Relaxed structures: Fe

The amount of Pd in Fe was varied, by putting it in place of one Fe atom in cells of 32, 16 and 8 atoms. In each cell the atoms and the lattice relaxed.

Fe (Im-3m), spin-polarized, relaxed in MS2 (VASP):
{"group": "Im-3m", "cell": {"a": 2.789}, "sites": [["Fe", "2a", 0, 0, 0]]}

Fe (Im-3m), spin-polarized, relaxed in HSE06 (our DFT code):
{"group": "Im-3m", "cell": {"a": 2.913}, "sites": [["Fe", "2a", 0, 0, 0]]}

Pd substituting for Fe in Fe (Im-3m), 3.12% Pd, spin-polarized, relaxed in r2SCAN (our DFT code):
{"group": "Fm-3m", "cell": {"a": 11.508}, "sites": [["Fe", "4b", 0, 0, 0.5], ["Fe", "8c", 0.25, 0.25, 0.25], ["Fe", "24d", 0, 0.25, 0.25], ["Fe", "24e", 0, 0, 0.2522], ["Fe", "32f", 0.1248, 0.1248, 0.3752], ["Fe", "32f", 0.1276, 0.1276, 0.1276], ["Pd", "4a", 0, 0, 0]]}

Pd substituting for Fe in Fe (Im-3m), 3.12% Pd, spin-polarized, relaxed in PBEsol (our DFT code):
{"group": "Fm-3m", "cell": {"a": 11.22}, "sites": [["Fe", "4b", 0, 0, 0.5], ["Fe", "8c", 0.25, 0.25, 0.25], ["Fe", "24d", 0, 0.25, 0.25], ["Fe", "24e", 0, 0, 0.2503], ["Fe", "32f", 0.1248, 0.1248, 0.3752], ["Fe", "32f", 0.1283, 0.1283, 0.1283], ["Pd", "4a", 0, 0, 0]]}

Pd substituting for Fe in Fe (Im-3m), 6.25% Pd, spin-polarized, relaxed in r2SCAN (our DFT code):
{"group": "Pm-3m", "cell": {"a": 5.774}, "sites": [["Fe", "1b", 0.5, 0.5, 0.5], ["Fe", "3c", 0, 0.5, 0.5], ["Fe", "3d", 0, 0, 0.5], ["Fe", "8g", 0.2544, 0.2544, 0.2544], ["Pd", "1a", 0, 0, 0]]}

Pd substituting for Fe in Fe (Im-3m), 6.25% Pd, spin-polarized, relaxed in PBEsol (our DFT code):
{"group": "Pm-3m", "cell": {"a": 5.649}, "sites": [["Fe", "1b", 0.5, 0.5, 0.5], ["Fe", "3c", 0, 0.5, 0.5], ["Fe", "3d", 0, 0, 0.5], ["Fe", "8g", 0.2558, 0.2558, 0.2558], ["Pd", "1a", 0, 0, 0]]}

Pd substituting for Fe in Fe (Im-3m), 12.5% Pd, spin-polarized, relaxed in r2SCAN (our DFT code):
{"group": "Im-3m", "cell": {"a": 5.813}, "sites": [["Fe", "6b", 0, 0, 0.5], ["Fe", "8c", 0.25, 0.25, 0.25], ["Pd", "2a", 0, 0, 0]]}

Pd substituting for Fe in Fe (Im-3m), 12.5% Pd, spin-polarized, relaxed in PBEsol (our DFT code):
{"group": "Im-3m", "cell": {"a": 5.73}, "sites": [["Fe", "6b", 0, 0, 0.5], ["Fe", "8c", 0.25, 0.25, 0.25], ["Pd", "2a", 0, 0, 0]]}

Pd substituting for Fe in Fe (Im-3m), 12.5% Pd, spin-polarized, relaxed in LDA (Quantum ESPRESSO):
{"group": "Im-3m", "cell": {"a": 5.654}, "sites": [["Fe", "6b", 0, 0, 0.5], ["Fe", "8c", 0.25, 0.25, 0.25], ["Pd", "2a", 0, 0, 0]]}

Pd substituting for Fe in Fe (Im-3m), 12.5% Pd, spin-polarized, relaxed in MS2 (VASP):
{"group": "Im-3m", "cell": {"a": 5.771}, "sites": [["Fe", "6b", 0, 0, 0.5], ["Fe", "8c", 0.25, 0.25, 0.25], ["Pd", "2a", 0, 0, 0]]}

Pd substituting for Fe in Fe (Im-3m), 12.5% Pd, spin-polarized, relaxed in HSE06 (our DFT code):
{"group": "Im-3m", "cell": {"a": 5.894}, "sites": [["Fe", "6b", 0, 0, 0.5], ["Fe", "8c", 0.25, 0.25, 0.25], ["Pd", "2a", 0, 0, 0]]}
